Hf5S7Se3 (P3m1)

The starting structure is that of HfS2 (P-3m1), with 3/10 of the S replaced by Se in one ordered arrangement.

The geometry is from PBE+D3(BJ) (our DFT code, 420 eV cutoff) under symmetry constraints. Single-point runs followed with the hybrid PBE0@PBE (GPAW) and r2SCAN+D3(BJ) (our DFT code).

Computing times, on virtual CPUs of a shared Intel Xeon (Granite Rapids) server
Method | k-points | One run
PBE+D3(BJ) (our DFT code) | 10×10×1 | 3.6 min on 1 CPU
r2SCAN+D3(BJ) (our DFT code) | 10×10×1 | 2.3 min on 1 CPU
PBE0@PBE (GPAW) | 6×6×1 | not given
One run is the wall time to compute the 15-atom cell from scratch, at fixed geometry with those k-points, plus any analysis of its bands, orbitals and charges, which differs between methods.

The formation energy's elemental references include the S8 molecule.

The crystal is trigonal (P3m1). Its primitive cell in fractional coordinates:
a, b, c = 3.638, 3.638, 29.341 Å; α, β, γ = 90°, 90°, 120°
S 0 0 0.853
S 0.3333 0.6667 0.9506
S 0.3333 0.6667 0.7547
S 0.3333 0.6667 0.5517
S 0 0 0.2448
S 0 0 0.0489
S 0.3333 0.6667 0.1464
Se 0 0 0.656
Se 0 0 0.4536
Se 0.3333 0.6667 0.3431
Hf 0.6667 0.3333 0.9997
Hf 0.6667 0.3333 0.8038
Hf 0.6667 0.3333 0.6
Hf 0.6667 0.3333 0.3983
Hf 0.6667 0.3333 0.1955

Property | Method and value
Band gap (eV) | PBE+D3(BJ) gives 0.10, PBE0@PBE gives 1.43, r2SCAN+D3(BJ) gives 0.38
Formation energy (eV/atom) | PBE+D3(BJ) gives −1.581
Volume per atom (Å³) | PBE+D3(BJ) gives 22.42
Harmonic-mean electron mass (m_e) | r2SCAN+D3(BJ) gives 0.548
Harmonic-mean hole mass (m_e) | r2SCAN+D3(BJ) gives 0.28